Relaxed structures: Cu4ClI3

Hydrostatic pressure was applied to Cu4ClI3. The atoms and the lattice relaxed at each pressure.

Cu4ClI3 (Cm), unstable to distortion according to a learned potential, relaxed in vdW-DF (SIESTA):
{"group": "Cm", "cell": {"a": 16.16, "b": 4.387, "c": 7.511, "beta": 117.44}, "sites": [["Cl", "2a", 0.2496, 0, 0.5826], ["Cu", "2a", 0.0622, 0.5, 0.8943], ["Cu", "2a", 0.0777, 0, 0.4165], ["Cu", "2a", 0.3022, 0.5, 0.4841], ["Cu", "2a", 0.312, 0, 0.9548], ["I", "2a", 0.0034, 0.5, 0.1777], ["I", "2a", 0.2502, 0.5, 0.0785], ["I", "2a", 0.4927, 0.5, 0.6616]]}

Cu4ClI3 (Cm), at 0.5 GPa, relaxed in PBEsol (VASP):
{"group": "Cm", "cell": {"a": 15.092, "b": 4.097, "c": 7.014, "beta": 117.36}, "sites": [["Cl", "2a", 0.2496, 0.5, 0.416], ["Cu", "2a", 0.1863, 0.5, 0.0417], ["Cu", "2a", 0.1994, 0, 0.5167], ["Cu", "2a", 0.4227, 0.5, 0.583], ["Cu", "2a", 0.4381, 0, 0.1086], ["I", "2a", 0.0084, 0, 0.3405], ["I", "2a", 0.2498, 0, 0.9215], ["I", "2a", 0.4957, 0, 0.822]]}

Cu4ClI3 (Cm), at 0.5 GPa, relaxed in vdW-DF (SIESTA):
{"group": "Cm", "cell": {"a": 16.056, "b": 4.362, "c": 7.463, "beta": 117.33}, "sites": [["Cl", "2a", 0.2501, 0, 0.5828], ["Cu", "2a", 0.0618, 0.5, 0.8935], ["Cu", "2a", 0.0785, 0, 0.4183], ["Cu", "2a", 0.3007, 0.5, 0.4828], ["Cu", "2a", 0.3129, 0, 0.9548], ["I", "2a", 0.004, 0.5, 0.1793], ["I", "2a", 0.2501, 0.5, 0.0775], ["I", "2a", 0.4918, 0.5, 0.6609]]}

Cu4ClI3 (Cm), at 1 GPa, relaxed in PBEsol (VASP):
{"group": "Cm", "cell": {"a": 15.046, "b": 4.084, "c": 6.988, "beta": 117.31}, "sites": [["Cl", "2a", 0.2496, 0.5, 0.416], ["Cu", "2a", 0.186, 0.5, 0.0416], ["Cu", "2a", 0.1999, 0, 0.5165], ["Cu", "2a", 0.4224, 0.5, 0.5825], ["Cu", "2a", 0.438, 0, 0.109], ["I", "2a", 0.0088, 0, 0.3409], ["I", "2a", 0.2498, 0, 0.9216], ["I", "2a", 0.4955, 0, 0.8218]]}

Cu4ClI3 (Cm), at 1 GPa, relaxed in vdW-DF (SIESTA):
{"group": "Cm", "cell": {"a": 15.972, "b": 4.34, "c": 7.418, "beta": 117.27}, "sites": [["Cl", "2a", 0.2504, 0, 0.5826], ["Cu", "2a", 0.0616, 0.5, 0.8935], ["Cu", "2a", 0.0792, 0, 0.4194], ["Cu", "2a", 0.3001, 0.5, 0.4824], ["Cu", "2a", 0.3132, 0, 0.9544], ["I", "2a", 0.004, 0.5, 0.1802], ["I", "2a", 0.25, 0.5, 0.077], ["I", "2a", 0.4914, 0.5, 0.6606]]}

Cu4ClI3 (Cm), at 2 GPa, relaxed in PBEsol (VASP):
{"group": "Cm", "cell": {"a": 14.962, "b": 4.061, "c": 6.938, "beta": 117.22}, "sites": [["Cl", "2a", 0.2506, 0, 0.5838], ["Cu", "2a", 0.0621, 0.5, 0.8905], ["Cu", "2a", 0.0782, 0, 0.4188], ["Cu", "2a", 0.2993, 0.5, 0.4834], ["Cu", "2a", 0.3145, 0, 0.9582], ["I", "2a", 0.0047, 0.5, 0.1789], ["I", "2a", 0.2502, 0.5, 0.0779], ["I", "2a", 0.4905, 0.5, 0.6586]]}

Cu4ClI3 (Cm), at 2 GPa, relaxed in vdW-DF (SIESTA):
{"group": "Cm", "cell": {"a": 15.824, "b": 4.303, "c": 7.331, "beta": 117.12}, "sites": [["Cl", "2a", 0.25, 0, 0.5805], ["Cu", "2a", 0.0631, 0.5, 0.8936], ["Cu", "2a", 0.0787, 0, 0.4212], ["Cu", "2a", 0.2987, 0.5, 0.4833], ["Cu", "2a", 0.3139, 0, 0.9522], ["I", "2a", 0.0043, 0.5, 0.1809], ["I", "2a", 0.2509, 0.5, 0.0769], ["I", "2a", 0.4904, 0.5, 0.6614]]}
